Relaxed structures: Zr5BN4

One point defect at a time was put into Zr5BN4: N vacancy; Zr vacancy (next to 1 B and 5 N). The perfect cell has 30 atoms. Its lattice was held, and the atoms relaxed.

A neutral N vacancy in Zr5BN4 (I4/m), 30-atom cell, relaxed in r2SCAN:
29
Lattice="0 7.3582 0 7.3582 0 0 -3.6791 -3.6791 -6.9464" pbc="T T T"
N -0.755 -2.217 -4.632
Zr 4.403 -1.475 -4.624
N 2.221 -0.741 -4.633
Zr 0.008 -0.021 -4.628
N -2.22 0.742 -4.629
Zr 2.925 1.473 -4.624
N 0.747 2.213 -4.636
Zr -1.443 2.956 -4.617
B 3.665 3.682 -4.639
Zr 1.449 4.426 -4.54
Zr 5.128 0.747 -2.407
Zr 2.236 -0.723 -2.33
B -0.014 0.003 -2.307
N 2.925 1.463 -2.314
Zr 0.724 2.204 -2.323
N 5.9 2.938 -2.313
Zr 3.688 3.658 -2.319
N 1.46 4.421 -2.317
Zr -0.754 5.153 -2.323
N 4.426 5.893 -2.311
Zr 2.859 1.488 0
N 0.76 2.216 0
Zr 5.951 2.999 0
B 3.701 3.685 0
Zr 1.47 4.418 0
N 6.602 5.122 0
Zr 4.387 5.86 0
N 2.219 6.61 0
Zr 0.09 7.311 0

A neutral N vacancy in Zr5BN4 (I4/m), 30-atom cell, relaxed in PBEsol:
29
Lattice="0 7.2984 0 7.2984 0 0 -3.6492 -3.6492 -6.8937" pbc="T T T"
N -0.747 -2.194 -4.601
Zr 4.375 -1.45 -4.591
N 2.195 -0.74 -4.601
Zr 0.009 -0.022 -4.595
N -2.196 0.736 -4.592
Zr 2.893 1.448 -4.59
N 0.741 2.193 -4.602
Zr -1.418 2.924 -4.585
B 3.635 3.653 -4.605
Zr 1.428 4.397 -4.501
Zr 5.077 0.748 -2.393
Zr 2.232 -0.726 -2.309
B -0.014 0.004 -2.288
N 2.902 1.455 -2.293
Zr 0.726 2.199 -2.303
N 5.844 2.909 -2.292
Zr 3.658 3.627 -2.299
N 1.453 4.385 -2.302
Zr -0.756 5.097 -2.304
N 4.391 5.842 -2.291
Zr 2.827 1.465 0
N 0.754 2.19 0
Zr 5.914 2.972 0
B 3.672 3.657 0
Zr 1.445 4.392 0
N 6.546 5.088 0
Zr 4.36 5.82 0
N 2.197 6.558 0
Zr 0.087 7.254 0

A neutral Zr vacancy (next to 1 B and 5 N) in Zr5BN4 (I4/m), 30-atom cell, relaxed in r2SCAN:
29
Lattice="0 7.3582 0 7.3582 0 0 -3.6791 -3.6791 -6.9464" pbc="T T T"
Zr 4.462 -1.473 -4.669
Zr 2.95 1.46 -4.681
Zr -1.439 2.985 -4.653
Zr 1.428 4.441 -4.697
N 2.209 -0.758 -4.634
Zr -0.021 -0.021 -4.643
N -2.222 0.744 -4.636
N 0.745 2.244 -4.644
B 3.691 3.693 -4.638
N -0.761 -2.233 -4.482
N 2.918 1.446 -2.464
Zr 2.24 -0.695 -2.294
B 0.011 0.014 -2.308
Zr 0.783 2.206 -2.277
N 5.888 2.921 -2.312
Zr 3.658 3.659 -2.304
N 1.458 4.423 -2.31
Zr -0.729 5.139 -2.265
N 4.425 5.923 -2.303
Zr 5.107 0.762 -2.249
Zr 0.097 0.036 0
N 5.266 0.707 0
N 0.636 2.256 0
Zr 5.839 2.918 0
B 3.681 3.709 0
Zr 1.461 4.351 0
N 6.614 5.141 0
Zr 4.362 5.952 0
N 2.201 6.5 0

A neutral Zr vacancy (next to 1 B and 5 N) in Zr5BN4 (I4/m), 30-atom cell, relaxed in PBEsol:
29
Lattice="0 7.2984 0 7.2984 0 0 -3.6492 -3.6492 -6.8937" pbc="T T T"
Zr 1.404 4.411 -4.657
Zr 4.428 -1.447 -4.628
N 2.19 -0.748 -4.597
Zr -0.018 -0.017 -4.602
N -2.2 0.742 -4.6
Zr 2.917 1.435 -4.644
N 0.741 2.217 -4.605
Zr -1.418 2.948 -4.617
B 3.658 3.662 -4.603
N -0.753 -2.209 -4.464
N 2.896 1.44 -2.429
Zr 2.231 -0.701 -2.277
B 0.009 0.013 -2.291
Zr 0.779 2.202 -2.266
N 5.84 2.901 -2.297
Zr 3.631 3.632 -2.291
N 1.449 4.391 -2.294
N 4.39 5.867 -2.289
Zr 5.053 0.762 -2.237
Zr -0.733 5.085 -2.249
Zr 0.097 0.031 0
N 5.212 0.702 0
N 0.644 2.231 0
Zr 5.808 2.886 0
B 3.646 3.66 0
Zr 1.431 4.326 0
N 6.562 5.105 0
Zr 4.339 5.913 0
N 2.184 6.459 0
